Relaxed structures: AlBN2

Biaxial strain was applied to AlBN2 in the (0001) plane. Positive strain is tensile. The atoms and the rest of the lattice relaxed, so that the only stress is the imposed one.

AlBN2 (P3m1), -1% biaxial strain in the (0001) plane, relaxed in r2SCAN (VASP):
{"group": "P3m1", "cell": {"a": 2.829, "c": 4.664}, "sites": [["Al", "1c", "2/3", "1/3", 0.5042], ["B", "1a", 0, 0, 0.9855], ["N", "1a", 0, 0, 0.6598], ["N", "1c", "2/3", "1/3", 0.1006]]}

AlBN2 (P3m1), -1% biaxial strain in the (0001) plane, relaxed in LDA (ABINIT):
{"group": "P3m1", "cell": {"a": 2.796, "c": 4.639}, "sites": [["Al", "1c", "2/3", "1/3", 0.5028], ["B", "1a", 0, 0, 0.9866], ["N", "1a", 0, 0, 0.6611], ["N", "1c", "2/3", "1/3", 0.0995]]}

AlBN2 (P3m1), -0.5% biaxial strain in the (0001) plane, relaxed in r2SCAN (VASP):
{"group": "P3m1", "cell": {"a": 2.843, "c": 4.656}, "sites": [["Al", "1c", "2/3", "1/3", 0.5049], ["B", "1a", 0, 0, 0.9853], ["N", "1a", 0, 0, 0.6591], ["N", "1c", "2/3", "1/3", 0.1006]]}

AlBN2 (P3m1), -0.5% biaxial strain in the (0001) plane, relaxed in PBEsol (Quantum ESPRESSO):
{"group": "P3m1", "cell": {"a": 2.837, "c": 4.678}, "sites": [["Al", "1c", "2/3", "1/3", 0.5033], ["B", "1a", 0, 0, 0.9861], ["N", "1a", 0, 0, 0.6616], ["N", "1c", "2/3", "1/3", 0.099]]}

AlBN2 (P3m1), -0.5% biaxial strain in the (0001) plane, relaxed in LDA (ABINIT):
{"group": "P3m1", "cell": {"a": 2.81, "c": 4.631}, "sites": [["Al", "1c", "2/3", "1/3", 0.5036], ["B", "1a", 0, 0, 0.9865], ["N", "1a", 0, 0, 0.6605], ["N", "1c", "2/3", "1/3", 0.0995]]}

AlBN2 (P3m1), +0.5% biaxial strain in the (0001) plane, relaxed in r2SCAN (VASP):
{"group": "P3m1", "cell": {"a": 2.872, "c": 4.64}, "sites": [["Al", "1c", "2/3", "1/3", 0.5065], ["B", "1a", 0, 0, 0.985], ["N", "1a", 0, 0, 0.658], ["N", "1c", "2/3", "1/3", 0.1006]]}

AlBN2 (P3m1), +0.5% biaxial strain in the (0001) plane, relaxed in PBEsol (Quantum ESPRESSO):
{"group": "P3m1", "cell": {"a": 2.865, "c": 4.661}, "sites": [["Al", "1c", "2/3", "1/3", 0.5048], ["B", "1a", 0, 0, 0.9859], ["N", "1a", 0, 0, 0.6603], ["N", "1c", "2/3", "1/3", 0.099]]}

AlBN2 (P3m1), +0.5% biaxial strain in the (0001) plane, relaxed in LDA (ABINIT):
{"group": "P3m1", "cell": {"a": 2.838, "c": 4.615}, "sites": [["Al", "1c", "2/3", "1/3", 0.5051], ["B", "1a", 0, 0, 0.9862], ["N", "1a", 0, 0, 0.6592], ["N", "1c", "2/3", "1/3", 0.0994]]}

AlBN2 (P3m1), +1% biaxial strain in the (0001) plane, relaxed in r2SCAN (VASP):
{"group": "P3m1", "cell": {"a": 2.886, "c": 4.632}, "sites": [["Al", "1c", "2/3", "1/3", 0.5073], ["B", "1a", 0, 0, 0.9848], ["N", "1a", 0, 0, 0.6574], ["N", "1c", "2/3", "1/3", 0.1006]]}

AlBN2 (P3m1), +1% biaxial strain in the (0001) plane, relaxed in LDA (ABINIT):
{"group": "P3m1", "cell": {"a": 2.852, "c": 4.607}, "sites": [["Al", "1c", "2/3", "1/3", 0.5059], ["B", "1a", 0, 0, 0.9861], ["N", "1a", 0, 0, 0.6586], ["N", "1c", "2/3", "1/3", 0.0994]]}

AlBN2 (P3m1), +1% biaxial strain in the (0001) plane, other dimensions held, relaxed in r2SCAN (VASP):
{"group": "P3m1", "cell": {"a": 2.886, "c": 4.648}, "sites": [["Al", "1c", "2/3", "1/3", 0.5071], ["B", "1a", 0, 0, 0.9846], ["N", "1a", 0, 0, 0.6577], ["N", "1c", "2/3", "1/3", 0.1007]]}

AlBN2 (P3m1), +1% biaxial strain in the (0001) plane, other dimensions held, relaxed in PBEsol (Quantum ESPRESSO):
{"group": "P3m1", "cell": {"a": 2.88, "c": 4.669}, "sites": [["Al", "1c", "2/3", "1/3", 0.5054], ["B", "1a", 0, 0, 0.9855], ["N", "1a", 0, 0, 0.6601], ["N", "1c", "2/3", "1/3", 0.099]]}

AlBN2 (P3m1), +1% biaxial strain in the (0001) plane, other dimensions held, relaxed in LDA (ABINIT):
{"group": "P3m1", "cell": {"a": 2.852, "c": 4.623}, "sites": [["Al", "1c", "2/3", "1/3", 0.5057], ["B", "1a", 0, 0, 0.9859], ["N", "1a", 0, 0, 0.6589], ["N", "1c", "2/3", "1/3", 0.0995]]}
